Relaxed structures: Ti4CoZn3

Films of Ti4CoZn3 with (110) faces were cut to different thicknesses. Each has the bulk's composition, and bare surfaces. The in-plane lattice was held at the bulk's, and all atoms relaxed.

Ti4CoZn3 (P4/mmm), relaxed in PBEsol:
{"group": "P4/mmm", "cell": {"a": 3.02, "c": 12.563}, "sites": [["Co", "1c", 0.5, 0.5, 0], ["Ti", "2g", 0, 0, 0.1118], ["Ti", "2g", 0, 0, 0.3702], ["Zn", "1d", 0.5, 0.5, 0.5], ["Zn", "2h", 0.5, 0.5, 0.2414]]}

The (110) surface of Ti4CoZn3 (P4/mmm), 4.3 Å film, spin-polarized, relaxed in PBEsol:
16
Lattice="12.5623 0 0 0 4.2707 0 0 0 15.1352" pbc="T T F"
Zn 6.281 0 6.118
Zn 3.034 0 6.412
Zn 9.528 0 6.412
Ti 1.38 2.135 6.547
Ti 11.182 2.135 6.547
Ti 4.755 2.135 6.734
Ti 7.807 2.135 6.734
Co 0 0 6.756
Ti 4.755 0 8.401
Ti 7.807 0 8.401
Co 0 2.135 8.379
Ti 1.38 0 8.588
Ti 11.182 0 8.588
Zn 3.034 2.135 8.723
Zn 9.528 2.135 8.723
Zn 6.281 2.135 9.017

The (110) surface of Ti4CoZn3 (P4/mmm), 4.3 Å film, spin-polarized, relaxed in r2SCAN (doubtful):
16
Lattice="12.5274 0 0 0 4.3174 0 0 0 15.1352" pbc="T T F"
Zn 6.264 0 6.165
Zn 2.981 0 6.426
Zn 9.546 0 6.426
Ti 1.383 2.159 6.522
Ti 11.144 2.159 6.522
Co 0 0 6.699
Ti 4.717 2.159 6.705
Ti 7.811 2.159 6.705
Ti 4.717 0 8.43
Ti 7.811 0 8.43
Co 0 2.159 8.437
Ti 1.383 0 8.614
Ti 11.144 0 8.614
Zn 2.981 2.159 8.71
Zn 9.546 2.159 8.71
Zn 6.264 2.159 8.97

The (110) surface of Ti4CoZn3 (P4/mmm), 6.4 Å film, spin-polarized, relaxed in PBEsol:
24
Lattice="12.5623 0 0 0 4.2707 0 0 0 17.2704" pbc="T T F"
Zn 2.977 0 6.426
Zn 9.585 0 6.426
Ti 1.312 2.135 6.426
Ti 11.25 2.135 6.426
Zn 6.281 0 6.517
Ti 4.565 2.135 6.645
Ti 7.997 2.135 6.645
Co 0 0 6.756
Ti 1.426 0 8.635
Ti 4.607 0 8.635
Ti 7.955 0 8.635
Ti 11.137 0 8.635
Co 0 2.135 8.635
Zn 2.878 2.135 8.635
Zn 6.281 2.135 8.635
Zn 9.684 2.135 8.635
Co 0 0 10.514
Ti 4.565 2.135 10.625
Ti 7.997 2.135 10.625
Zn 2.977 0 10.845
Zn 6.281 0 10.753
Zn 9.585 0 10.845
Ti 1.312 2.135 10.845
Ti 11.25 2.135 10.845

The (110) surface of Ti4CoZn3 (P4/mmm), 6.4 Å film, spin-polarized, relaxed in r2SCAN (doubtful):
24
Lattice="12.5274 0 0 0 4.3174 0 0 0 17.2704" pbc="T T F"
Zn 2.938 0 6.41
Zn 9.59 0 6.41
Ti 1.349 2.159 6.392
Ti 11.178 2.159 6.392
Zn 6.264 0 6.477
Ti 4.553 2.159 6.609
Ti 7.974 2.159 6.609
Co 0 0 6.712
Ti 1.431 0 8.635
Ti 4.61 0 8.635
Ti 7.917 0 8.635
Ti 11.097 0 8.635
Co 0 2.159 8.635
Zn 2.873 2.159 8.635
Zn 6.264 2.159 8.635
Zn 9.654 2.159 8.635
Co 0 0 10.559
Ti 4.553 2.159 10.662
Ti 7.974 2.159 10.662
Zn 6.264 0 10.793
Zn 2.938 0 10.86
Zn 9.59 0 10.86
Ti 1.349 2.159 10.878
Ti 11.178 2.159 10.878

The (110) surface of Ti4CoZn3 (P4/mmm), 8.5 Å film, spin-polarized, relaxed in PBEsol:
32
Lattice="12.5623 0 0 0 4.2707 0 0 0 19.4056" pbc="T T F"
Zn 2.997 0 6.43
Zn 9.565 0 6.43
Zn 6.281 0 6.456
Ti 1.332 2.135 6.492
Ti 11.231 2.135 6.492
Ti 4.632 2.135 6.595
Ti 7.93 2.135 6.595
Co 0 0 6.746
Ti 1.431 0 8.604
Ti 4.642 0 8.588
Ti 7.921 0 8.588
Ti 11.132 0 8.604
Co 0 2.135 8.65
Zn 3.006 2.135 8.663
Zn 6.281 2.135 8.708
Zn 9.556 2.135 8.663
Zn 3.006 0 10.743
Zn 6.281 0 10.697
Zn 9.556 0 10.743
Co 0 0 10.756
Ti 1.431 2.135 10.802
Ti 4.642 2.135 10.818
Ti 7.921 2.135 10.818
Ti 11.132 2.135 10.802
Co 0 2.135 12.659
Ti 4.632 0 12.81
Ti 7.93 0 12.81
Ti 1.332 0 12.914
Ti 11.231 0 12.914
Zn 6.281 2.135 12.95
Zn 2.997 2.135 12.975
Zn 9.565 2.135 12.975

The (110) surface of Ti4CoZn3 (P4/mmm), 8.5 Å film, spin-polarized, relaxed in r2SCAN (doubtful):
32
Lattice="12.5274 0 0 0 4.3174 0 0 0 19.4056" pbc="T T F"
Zn 2.959 0 6.342
Zn 6.264 0 6.305
Zn 9.568 0 6.342
Ti 1.364 2.159 6.454
Ti 11.163 2.159 6.454
Ti 4.625 2.159 6.585
Ti 7.902 2.159 6.585
Co 0 0 6.667
Ti 4.643 0 8.482
Ti 7.884 0 8.482
Ti 1.448 0 8.562
Ti 11.079 0 8.562
Co 0 2.159 8.617
Zn 3.007 2.159 8.707
Zn 9.52 2.159 8.707
Zn 6.264 2.159 8.766
Zn 6.264 0 10.639
Zn 3.007 0 10.699
Zn 9.52 0 10.699
Co 0 0 10.789
Ti 1.448 2.159 10.844
Ti 11.079 2.159 10.844
Ti 4.643 2.159 10.924
Ti 7.884 2.159 10.924
Co 0 2.159 12.738
Ti 4.625 0 12.82
Ti 7.902 0 12.82
Ti 1.364 0 12.952
Ti 11.163 0 12.952
Zn 2.959 2.159 13.063
Zn 6.264 2.159 13.1
Zn 9.568 2.159 13.063

The (110) surface of Ti4CoZn3 (P4/mmm), 10.7 Å film, spin-polarized, relaxed in PBEsol:
40
Lattice="12.5623 0 0 0 4.2707 0 0 0 21.5408" pbc="T T F"
Zn 6.281 0 6.415
Zn 2.986 0 6.453
Zn 9.576 0 6.453
Ti 1.332 2.135 6.5
Ti 11.231 2.135 6.5
Ti 4.635 2.135 6.577
Ti 7.927 2.135 6.577
Co 0 0 6.78
Ti 1.44 0 8.649
Ti 4.668 0 8.568
Ti 7.894 0 8.568
Ti 11.122 0 8.649
Co 0 2.135 8.637
Zn 3.012 2.135 8.642
Zn 9.551 2.135 8.642
Zn 6.281 2.135 8.69
Co 0 0 10.77
Zn 3.085 0 10.77
Zn 6.281 0 10.77
Zn 9.478 0 10.77
Ti 1.41 2.135 10.77
Ti 4.631 2.135 10.77
Ti 7.931 2.135 10.77
Ti 11.152 2.135 10.77
Ti 1.44 0 12.892
Ti 11.122 0 12.892
Co 0 2.135 12.904
Zn 3.012 2.135 12.899
Zn 6.281 2.135 12.85
Zn 9.551 2.135 12.899
Ti 4.668 0 12.973
Ti 7.894 0 12.973
Co 0 0 14.76
Ti 1.332 2.135 15.04
Ti 4.635 2.135 14.963
Ti 7.927 2.135 14.963
Ti 11.231 2.135 15.04
Zn 2.986 0 15.087
Zn 6.281 0 15.125
Zn 9.576 0 15.087

The (110) surface of Ti4CoZn3 (P4/mmm), 10.7 Å film, spin-polarized, relaxed in r2SCAN (doubtful):
40
Lattice="12.5274 0 0 0 4.3174 0 0 0 21.5408" pbc="T T F"
Zn 6.264 0 6.283
Zn 2.958 0 6.388
Zn 9.569 0 6.388
Ti 1.356 2.159 6.415
Ti 11.171 2.159 6.415
Ti 4.643 2.159 6.548
Ti 7.884 2.159 6.548
Co 0 0 6.681
Ti 4.67 0 8.488
Ti 7.857 0 8.488
Ti 1.457 0 8.599
Ti 11.07 0 8.599
Co 0 2.159 8.579
Zn 2.989 2.159 8.615
Zn 9.539 2.159 8.615
Zn 6.264 2.159 8.709
Co 0 0 10.77
Zn 3.069 0 10.77
Zn 6.264 0 10.77
Zn 9.458 0 10.77
Ti 1.423 2.159 10.77
Ti 4.6 2.159 10.77
Ti 7.927 2.159 10.77
Ti 11.104 2.159 10.77
Zn 6.264 2.159 12.832
Ti 1.457 0 12.942
Ti 11.07 0 12.942
Zn 2.989 2.159 12.926
Zn 9.539 2.159 12.926
Co 0 2.159 12.961
Ti 4.67 0 13.053
Ti 7.857 0 13.053
Co 0 0 14.86
Ti 4.643 2.159 14.993
Ti 7.884 2.159 14.993
Ti 1.356 2.159 15.126
Ti 11.171 2.159 15.126
Zn 2.958 0 15.152
Zn 9.569 0 15.152
Zn 6.264 0 15.258
